Relaxed structures: MgTe

Biaxial strain was applied to MgTe in the (0001) plane. Positive strain is tensile. The atoms and the rest of the lattice relaxed, so that the only stress is the imposed one.

MgTe (P63mc), -1.2% biaxial strain in the (0001) plane, relaxed in PBEsol (VASP):
{"group": "P6_3mc", "cell": {"a": 4.507, "c": 7.497}, "sites": [["Mg", "2b", "1/3", "2/3", 0.999], ["Te", "2b", "1/3", "2/3", 0.371]]}

MgTe (P63mc), -2.4% biaxial strain in the (0001) plane, relaxed in PBEsol (VASP):
{"group": "P6_3mc", "cell": {"a": 4.453, "c": 7.578}, "sites": [["Mg", "2b", "1/3", "2/3", 0.0013], ["Te", "2b", "1/3", "2/3", 0.3687]]}

MgTe (P63mc), -3.6% biaxial strain in the (0001) plane, relaxed in PBEsol (VASP):
{"group": "P6_3mc", "cell": {"a": 4.398, "c": 7.657}, "sites": [["Mg", "2b", "1/3", "2/3", 0.0036], ["Te", "2b", "1/3", "2/3", 0.3664]]}

MgTe (P63mc), -3.6% biaxial strain in the (0001) plane, other dimensions held, relaxed in PBEsol (VASP):
{"group": "P6_3mc", "cell": {"a": 4.398, "c": 7.414}, "sites": [["Mg", "2b", "1/3", "2/3", 0.0007], ["Te", "2b", "1/3", "2/3", 0.3693]]}
